Relaxed structures: TaNbC2

One point defect at a time was put into TaNbC2: C vacancy (next to 6 Nb); Nb vacancy; Ta-on-Nb antisite. The perfect cell has 32 atoms. Its lattice was held, and the atoms relaxed.

A neutral C vacancy (next to 6 Nb) in TaNbC2 (P-6m2), 32-atom cell, relaxed in PBE (VASP):
{"group": "P-6m2", "cell": {"a": 6.293, "c": 10.736}, "sites": [["C", "1d", "1/3", "2/3", 0.5], ["C", "2i", "2/3", "1/3", 0.2523], ["C", "3j", 0.5018, 0.0035, 0], ["C", "3k", 0.3322, 0.1661, 0.5], ["C", "6n", 0.1664, 0.3329, 0.25], ["Nb", "2h", "1/3", "2/3", 0.135], ["Nb", "6n", 0.3472, 0.1736, 0.1373], ["Ta", "2g", 0, 0, 0.3644], ["Ta", "6n", 0.0009, 0.5005, 0.3667]]}

A neutral Nb vacancy in TaNbC2 (P-6m2), 32-atom cell, relaxed in PBE (VASP):
{"group": "P3m1", "cell": {"a": 6.293, "c": 10.736}, "sites": [["C", "1a", 0, 0, 0.5008], ["C", "1b", "1/3", "2/3", 0.254], ["C", "1b", "1/3", "2/3", 0.7488], ["C", "1c", "2/3", "1/3", 0.9974], ["C", "3d", 0.1771, 0.3543, 0.0064], ["C", "3d", 0.3293, 0.1647, 0.2491], ["C", "3d", 0.339, 0.1695, 0.7489], ["C", "3d", 0.5002, 0.0003, 0.4997], ["Nb", "1a", 0, 0, 0.1189], ["Nb", "3d", 0.0036, 0.5018, 0.1333], ["Nb", "3d", 0.5008, 0.0016, 0.8657], ["Ta", "1c", "2/3", "1/3", 0.3661], ["Ta", "1c", "2/3", "1/3", 0.6274], ["Ta", "3d", 0.1635, 0.327, 0.6373], ["Ta", "3d", 0.1658, 0.3316, 0.3666]]}

A neutral Ta-on-Nb antisite in TaNbC2 (P-6m2), 32-atom cell, relaxed in PBE (VASP):
{"group": "P3m1", "cell": {"a": 6.293, "c": 10.736}, "sites": [["C", "1a", 0, 0, 0.4999], ["C", "1b", "1/3", "2/3", 0.2513], ["C", "1b", "1/3", "2/3", 0.7485], ["C", "1c", "2/3", "1/3", 0.0001], ["C", "3d", 0.166, 0.3319, 0.9994], ["C", "3d", 0.3319, 0.1659, 0.749], ["C", "3d", 0.3335, 0.1668, 0.2515], ["C", "3d", 0.5001, 0.0001, 0.5001], ["Nb", "1a", 0, 0, 0.1351], ["Nb", "3d", 0.0001, 0.5001, 0.8651], ["Nb", "3d", 0.5001, 0.0003, 0.1347], ["Ta", "1a", 0, 0, 0.8662], ["Ta", "1c", "2/3", "1/3", 0.3656], ["Ta", "1c", "2/3", "1/3", 0.6347], ["Ta", "3d", 0.1667, 0.3333, 0.3655], ["Ta", "3d", 0.1669, 0.3337, 0.6342]]}
